Crystal record: Hg2Zn5S7 (I-4m2)

This crystal was derived from Hg2Zn5Te7 (I-4m2; itself made from ZnTe by substitution) by replacing Te by S.

We optimised the atoms and lattice with plane-wave PBEsol, keeping the symmetry. For comparison we relaxed it with the hybrid HSE06 and the hybrid HSE12s+SOC.

Computing times, on virtual CPUs of a shared AMD EPYC server
Method | k-points | One run
PBEsol | 7×7×7 | 96 s on 1 CPU
r2SCAN | 7×7×7 | 96 s on 1 CPU
HSE06 | 4×4×4 | 1.8 min on 4 CPUs
HSE12s+SOC | 4×4×4 | 4.2 min on 16 CPUs
One run is the wall time to compute the 14-atom cell from scratch, at fixed geometry with those k-points, plus any analysis of its bands, orbitals and charges, which differs between methods. Semilocal runs correct the energies, forces and stresses of HSE06 and HSE12s+SOC for a coarse k-mesh, and a single run's time leaves them out.

The formation energy's elemental references include the S8 molecule. HSE12s is a refit of the screened hybrid HSE06, with more exact exchange of half the range. The HSE06 k-mesh is coarse, which can put its gap about 0.1 eV off.

Property | PBEsol | HSE06 | HSE12s+SOC
Band gap (eV) | 0.75 | 1.74 | 1.84
Formation energy (eV/atom) | −0.636 | −0.755 | n/a
Volume per atom (Å³) | 20.82 | 21.54 | 21.46
Bulk modulus (GPa) | 73 | n/a | n/a
Harmonic-mean electron mass (m_e) | 0.127 | 0.203 | 0.213
Harmonic-mean hole mass (m_e) | 0.34 | 0.51 | 0.54

In PBEsol the gap is direct; the valence edge is mainly S p; the conduction edge is mainly Hg s and S s.

At 0 K, PBEsol finds no imaginary vibration at the zone centre, though r2SCAN in a DFT program finds a vibration that is very soft or unstable.

data_Hg2Zn5S7
_symmetry_space_group_name_H-M 'I-4m2'
_symmetry_Int_Tables_number 119
_cell_length_a 3.865
_cell_length_b 3.865
_cell_length_c 39.016
_cell_angle_alpha 90
_cell_angle_beta 90
_cell_angle_gamma 90
loop_
_atom_site_label
_atom_site_fract_x
_atom_site_fract_y
_atom_site_fract_z
Zn1 0 0 0.1339
Zn2 0 0 0.4331
Zn3 0 0 0
S1 0 0.5 0.1669
S2 0.5 0 0.1004
S3 0 0.5 0.0335
S4 0.5 0 0.25
Hg1 0 0 0.2914

Zn has 4 S at 2.32 to 2.33 Å; Hg has 4 S at 2.52 to 2.53 Å.